Relaxed structures: TiNi4Au

One point defect at a time was put into TiNi4Au: Ti vacancy; Ni vacancy; Au vacancy. The perfect cell has 24 atoms. Its lattice was held, and the atoms relaxed.

A neutral Ti vacancy in TiNi4Au (F-43m), 24-atom cell, relaxed in r2SCAN:
{"group": "P-43m", "cell": {"a": 6.644}, "sites": [["Au", "4e", 0.2467, 0.2467, 0.2467], ["Ni", "4e", 0.3753, 0.3753, 0.6247], ["Ni", "12i", 0.1263, 0.1263, 0.6226], ["Ti", "3c", 0, 0.5, 0.5]]}

A neutral Ti vacancy in TiNi4Au (F-43m), 24-atom cell, relaxed in PBEsol:
{"group": "P-43m", "cell": {"a": 6.619}, "sites": [["Au", "4e", 0.2473, 0.2473, 0.2473], ["Ni", "4e", 0.3752, 0.3752, 0.6248], ["Ni", "12i", 0.1262, 0.1262, 0.6228], ["Ti", "3c", 0, 0.5, 0.5]]}

A neutral Ti vacancy in TiNi4Au (F-43m), 24-atom cell, relaxed in r2SCAN+rVV10:
{"group": "P-43m", "cell": {"a": 6.621}, "sites": [["Au", "4e", 0.2466, 0.2466, 0.2466], ["Ni", "4e", 0.3753, 0.3753, 0.6247], ["Ni", "12i", 0.1261, 0.1261, 0.6229], ["Ti", "3c", 0, 0.5, 0.5]]}

A neutral Au vacancy in TiNi4Au (F-43m), 24-atom cell, relaxed in r2SCAN:
{"group": "P-43m", "cell": {"a": 6.644}, "sites": [["Au", "3c", 0, 0.5, 0.5], ["Ni", "4e", 0.3744, 0.3744, 0.3744], ["Ni", "12i", 0.1237, 0.1237, 0.3724], ["Ti", "4e", 0.245, 0.245, 0.755]]}

A neutral Au vacancy in TiNi4Au (F-43m), 24-atom cell, relaxed in PBEsol:
{"group": "P-43m", "cell": {"a": 6.619}, "sites": [["Au", "3c", 0, 0.5, 0.5], ["Ni", "4e", 0.3744, 0.3744, 0.3744], ["Ni", "12i", 0.1239, 0.1239, 0.3729], ["Ti", "4e", 0.2453, 0.2453, 0.7547]]}

A neutral Au vacancy in TiNi4Au (F-43m), 24-atom cell, relaxed in r2SCAN+rVV10:
{"group": "P-43m", "cell": {"a": 6.621}, "sites": [["Au", "3c", 0, 0.5, 0.5], ["Ni", "4e", 0.3744, 0.3744, 0.3744], ["Ni", "12i", 0.1237, 0.1237, 0.3723], ["Ti", "4e", 0.245, 0.245, 0.755]]}
